Relaxed structures: NiAu2In

The outermost plane of In on both faces of a (100) film of NiAu2In was replaced by Al, Ag or Sn. The film has 16 atoms in its cell. They relaxed, at the in-plane lattice that an earlier step gave it.

A (100) film of NiAu2In, about 8 Å thick ({110} on the underlying tetragonal axes), relaxed in PBEsol:
16
Lattice="4.0361 0 0 0 7.9033 0 0 0 19.0539" pbc="T T F"
In 2.018 0 6.227
Au 0 1.972 6.491
Au 0 5.931 6.491
Ni 2.018 3.952 6.831
Au 2.018 1.826 8.484
In 0 3.952 8.481
Au 2.018 6.078 8.484
Ni 0 0 8.722
Ni 2.018 3.952 10.332
In 2.018 0 10.573
Au 0 2.126 10.57
Au 0 5.777 10.57
Ni 0 0 12.223
Au 2.018 1.979 12.563
Au 2.018 5.924 12.563
In 0 3.952 12.827

A (100) film of NiAu2In, about 8 Å thick ({110} on the underlying tetragonal axes), relaxed in r2SCAN:
16
Lattice="4.0361 0 0 0 7.9033 0 0 0 19.0539" pbc="T T F"
In 2.018 0 6.046
Au 0 2.02 6.357
Au 0 5.883 6.357
Ni 2.018 3.952 6.805
Au 2.018 1.72 8.401
In 0 3.952 8.412
Au 2.018 6.183 8.401
Ni 0 0 8.96
Ni 2.018 3.952 10.094
In 2.018 0 10.642
Au 0 2.231 10.653
Au 0 5.672 10.653
Ni 0 0 12.249
Au 2.018 1.932 12.697
Au 2.018 5.972 12.697
In 0 3.952 13.008

A (100) film of NiAu2In, about 8 Å thick ({110} on the underlying tetragonal axes), with Al for the outermost In, relaxed in PBEsol:
16
Lattice="4.0361 0 0 0 7.9033 0 0 0 19.6005" pbc="T T F"
Au 0 1.637 6.813
Au 0 6.266 6.813
Al 2.018 0 6.939
Ni 2.018 3.952 7.106
In 0 3.952 8.655
Au 2.018 1.865 8.785
Au 2.018 6.039 8.785
Ni 0 0 9.014
Ni 2.018 3.952 10.587
Au 0 2.087 10.815
Au 0 5.816 10.815
In 2.018 0 10.945
Ni 0 0 12.495
Al 0 3.952 12.661
Au 2.018 2.315 12.788
Au 2.018 5.588 12.788

A (100) film of NiAu2In, about 8 Å thick ({110} on the underlying tetragonal axes), with Al for the outermost In, relaxed in r2SCAN:
16
Lattice="4.0361 0 0 0 7.9033 0 0 0 19.6005" pbc="T T F"
Au 0 1.612 6.744
Au 0 6.292 6.744
Al 2.018 0 6.87
Ni 2.018 3.952 7.088
In 0 3.952 8.634
Au 2.018 1.837 8.754
Au 2.018 6.066 8.754
Ni 0 0 9.063
Ni 2.018 3.952 10.538
Au 0 2.114 10.847
Au 0 5.789 10.847
In 2.018 0 10.967
Ni 0 0 12.512
Al 0 3.952 12.731
Au 2.018 2.34 12.856
Au 2.018 5.563 12.856

A (100) film of NiAu2In, about 8 Å thick ({110} on the underlying tetragonal axes), with Ag for the outermost In, relaxed in PBEsol:
16
Lattice="4.0361 0 0 0 7.9033 0 0 0 19.6005" pbc="T T F"
Ag 2.018 0 6.737
Au 0 2.022 6.827
Au 0 5.881 6.827
Ni 2.018 3.952 7.108
Ni 0 0 8.734
Au 2.018 1.897 8.776
In 0 3.952 8.833
Au 2.018 6.006 8.776
In 2.018 0 10.767
Au 0 2.054 10.825
Au 0 5.849 10.825
Ni 2.018 3.952 10.866
Ni 0 0 12.493
Au 2.018 1.929 12.774
Au 2.018 5.974 12.774
Ag 0 3.952 12.863

A (100) film of NiAu2In, about 8 Å thick ({110} on the underlying tetragonal axes), with Ag for the outermost In, relaxed in r2SCAN:
16
Lattice="4.0361 0 0 0 7.9033 0 0 0 19.6005" pbc="T T F"
Ag 2.018 0 6.633
Au 0 2.06 6.75
Au 0 5.843 6.75
Ni 2.018 3.952 7.084
Ni 0 0 8.687
Au 2.018 1.87 8.741
Au 2.018 6.033 8.741
In 0 3.952 8.828
In 2.018 0 10.772
Au 0 2.082 10.859
Ni 2.018 3.952 10.913
Au 0 5.822 10.859
Ni 0 0 12.516
Au 2.018 1.892 12.85
Au 2.018 6.012 12.85
Ag 0 3.952 12.967

A (100) film of NiAu2In, about 8 Å thick ({110} on the underlying tetragonal axes), with Sn for the outermost In, relaxed in PBEsol:
16
Lattice="4.0361 0 0 0 7.9033 0 0 0 19.6005" pbc="T T F"
Sn 2.018 0 6.427
Au 0 2.001 6.733
Au 0 5.902 6.733
Ni 2.018 3.952 7.112
Au 2.018 1.782 8.723
In 0 3.952 8.743
Au 2.018 6.121 8.723
Ni 0 0 9.089
Ni 2.018 3.952 10.512
In 2.018 0 10.857
Au 0 2.169 10.878
Au 0 5.734 10.878
Ni 0 0 12.489
Au 2.018 1.951 12.868
Au 2.018 5.953 12.868
Sn 0 3.952 13.173

A (100) film of NiAu2In, about 8 Å thick ({110} on the underlying tetragonal axes), with Sn for the outermost In, relaxed in r2SCAN:
16
Lattice="4.0361 0 0 0 7.9033 0 0 0 19.6005" pbc="T T F"
Sn 2.018 0 6.312
Au 0 2.044 6.601
Au 0 5.859 6.601
Ni 2.018 3.952 7.081
Au 2.018 1.701 8.647
Au 2.018 6.202 8.647
In 0 3.952 8.683
Ni 0 0 9.268
Ni 2.018 3.952 10.332
In 2.018 0 10.917
Au 0 2.25 10.954
Au 0 5.653 10.954
Ni 0 0 12.519
Au 2.018 1.907 13
Au 2.018 5.996 13
Sn 0 3.952 13.289
